Relaxed structures: LiRh

Films of LiRh with (11-20) faces were cut to different thicknesses. Each has the bulk's composition, and bare surfaces. The in-plane lattice was held at the bulk's, and all atoms relaxed.

The (11-20) surface of LiRh (P-6m2), 3.9 Å film, relaxed in PBEsol (GPAW):
6
Lattice="4.3551 0 0 0 4.5649 0 0 0 15.6251" pbc="T T F"
Li 2.178 2.146 6.273
Rh 0 3.926 6.612
Rh 0 1.655 7.813
Li 2.178 4.461 7.813
Rh 0 3.926 9.013
Li 2.178 2.146 9.353

The (11-20) surface of LiRh (P-6m2), 5.3 Å film, relaxed in PBEsol (GPAW):
8
Lattice="4.3551 0 0 0 4.5649 0 0 0 16.9376" pbc="T T F"
Li 2.178 2.191 6.071
Rh 0 3.853 6.769
Rh 0 1.574 7.591
Li 2.178 4.555 7.857
Li 2.178 2.273 9.081
Rh 0 3.857 9.347
Rh 0 1.57 10.168
Li 2.178 4.473 10.867

The (11-20) surface of LiRh (P-6m2), 6.6 Å film, relaxed in PBEsol (GPAW):
10
Lattice="4.3551 0 0 0 4.5649 0 0 0 18.2502" pbc="T T F"
Li 2.178 2.169 6.177
Rh 0 3.838 6.611
Li 2.178 4.528 7.709
Rh 0 1.59 7.794
Li 2.178 2.279 9.125
Rh 0 3.904 9.125
Rh 0 1.59 10.456
Li 2.178 4.528 10.541
Rh 0 3.838 11.639
Li 2.178 2.169 12.074

The (11-20) surface of LiRh (P-6m2), 7.9 Å film, relaxed in PBEsol (GPAW):
12
Lattice="4.3551 0 0 0 4.5649 0 0 0 19.5627" pbc="T T F"
Li 2.178 2.182 6.192
Rh 0 3.84 6.619
Li 2.178 4.531 7.701
Rh 0 1.575 7.83
Li 2.178 2.287 9.08
Rh 0 3.846 9.103
Li 2.178 0.004 10.483
Rh 0 1.563 10.46
Rh 0 3.857 11.732
Li 2.178 2.248 11.862
Rh 0 1.558 12.944
Li 2.178 4.464 13.371
